Relaxed structures: Sb2S3

A uniaxial stress strained Sb2S3 along [001]. Positive strain is tensile. The atoms and the rest of the lattice relaxed, so that the only stress is the imposed one.

Sb2S3 (Pnma), -1.5% uniaxial strain along [001], relaxed in r2SCAN+D3(BJ) (VASP):
{"group": "Pnma", "cell": {"a": 11.486, "b": 3.848, "c": 10.988}, "sites": [["S", "4c", 0.0483, 0.25, 0.6249], ["S", "4c", 0.1239, 0.75, 0.0594], ["S", "4c", 0.2056, 0.25, 0.3085], ["Sb", "4c", 0.0271, 0.25, 0.1727], ["Sb", "4c", 0.1485, 0.75, 0.4658]]}

Sb2S3 (Pnma), -1.5% uniaxial strain along [001], relaxed in rev-vdW-DF2 (VASP):
{"group": "Pnma", "cell": {"a": 11.392, "b": 3.884, "c": 10.875}, "sites": [["S", "4c", 0.049, 0.25, 0.6281], ["S", "4c", 0.125, 0.75, 0.0577], ["S", "4c", 0.2102, 0.25, 0.3059], ["Sb", "4c", 0.0218, 0.25, 0.1726], ["Sb", "4c", 0.153, 0.75, 0.4654]]}

Sb2S3 (Pnma), -0.75% uniaxial strain along [001], relaxed in r2SCAN+D3(BJ) (VASP):
{"group": "Pnma", "cell": {"a": 11.461, "b": 3.841, "c": 11.071}, "sites": [["S", "4c", 0.049, 0.25, 0.624], ["S", "4c", 0.124, 0.75, 0.06], ["S", "4c", 0.2054, 0.25, 0.3088], ["Sb", "4c", 0.0276, 0.25, 0.1731], ["Sb", "4c", 0.1483, 0.75, 0.4656]]}

Sb2S3 (Pnma), -0.75% uniaxial strain along [001], relaxed in rev-vdW-DF2 (VASP):
{"group": "Pnma", "cell": {"a": 11.365, "b": 3.877, "c": 10.958}, "sites": [["S", "4c", 0.0495, 0.25, 0.6275], ["S", "4c", 0.1249, 0.75, 0.0581], ["S", "4c", 0.2101, 0.25, 0.3062], ["Sb", "4c", 0.0223, 0.25, 0.1729], ["Sb", "4c", 0.1527, 0.75, 0.4652]]}

Sb2S3 (Pnma), +0.75% uniaxial strain along [001], relaxed in r2SCAN+D3(BJ) (VASP):
{"group": "Pnma", "cell": {"a": 11.415, "b": 3.829, "c": 11.239}, "sites": [["S", "4c", 0.0502, 0.25, 0.6223], ["S", "4c", 0.1242, 0.75, 0.0614], ["S", "4c", 0.2052, 0.25, 0.3095], ["Sb", "4c", 0.0289, 0.25, 0.1741], ["Sb", "4c", 0.1479, 0.75, 0.4653]]}

Sb2S3 (Pnma), +0.75% uniaxial strain along [001], relaxed in rev-vdW-DF2 (VASP):
{"group": "Pnma", "cell": {"a": 11.314, "b": 3.863, "c": 11.123}, "sites": [["S", "4c", 0.0506, 0.25, 0.6261], ["S", "4c", 0.1249, 0.75, 0.0591], ["S", "4c", 0.2099, 0.25, 0.307], ["Sb", "4c", 0.0235, 0.25, 0.1737], ["Sb", "4c", 0.1522, 0.75, 0.4649]]}

Sb2S3 (Pnma), +1.5% uniaxial strain along [001], relaxed in r2SCAN+D3(BJ) (VASP):
{"group": "Pnma", "cell": {"a": 11.392, "b": 3.823, "c": 11.322}, "sites": [["S", "4c", 0.0508, 0.25, 0.6213], ["S", "4c", 0.1243, 0.75, 0.0623], ["S", "4c", 0.2051, 0.25, 0.3099], ["Sb", "4c", 0.0295, 0.25, 0.1746], ["Sb", "4c", 0.1477, 0.75, 0.4652]]}

Sb2S3 (Pnma), +1.5% uniaxial strain along [001], relaxed in rev-vdW-DF2 (VASP):
{"group": "Pnma", "cell": {"a": 11.29, "b": 3.857, "c": 11.206}, "sites": [["S", "4c", 0.0511, 0.25, 0.6254], ["S", "4c", 0.1249, 0.75, 0.0597], ["S", "4c", 0.2099, 0.25, 0.3074], ["Sb", "4c", 0.0241, 0.25, 0.1741], ["Sb", "4c", 0.1521, 0.75, 0.4647]]}

Sb2S3 (Pnma), +1.5% uniaxial strain along [001], other dimensions held, relaxed in r2SCAN+D3(BJ) (VASP):
{"group": "Pnma", "cell": {"a": 11.437, "b": 3.835, "c": 11.322}, "sites": [["S", "4c", 0.0505, 0.25, 0.6213], ["S", "4c", 0.1241, 0.75, 0.0625], ["S", "4c", 0.2045, 0.25, 0.3103], ["Sb", "4c", 0.03, 0.25, 0.1747], ["Sb", "4c", 0.1472, 0.75, 0.4654]]}

Sb2S3 (Pnma), +1.5% uniaxial strain along [001], other dimensions held, relaxed in rev-vdW-DF2 (VASP):
{"group": "Pnma", "cell": {"a": 11.339, "b": 3.87, "c": 11.206}, "sites": [["S", "4c", 0.0508, 0.25, 0.6253], ["S", "4c", 0.1247, 0.75, 0.0599], ["S", "4c", 0.2092, 0.25, 0.3079], ["Sb", "4c", 0.0247, 0.25, 0.1741], ["Sb", "4c", 0.1514, 0.75, 0.4649]]}
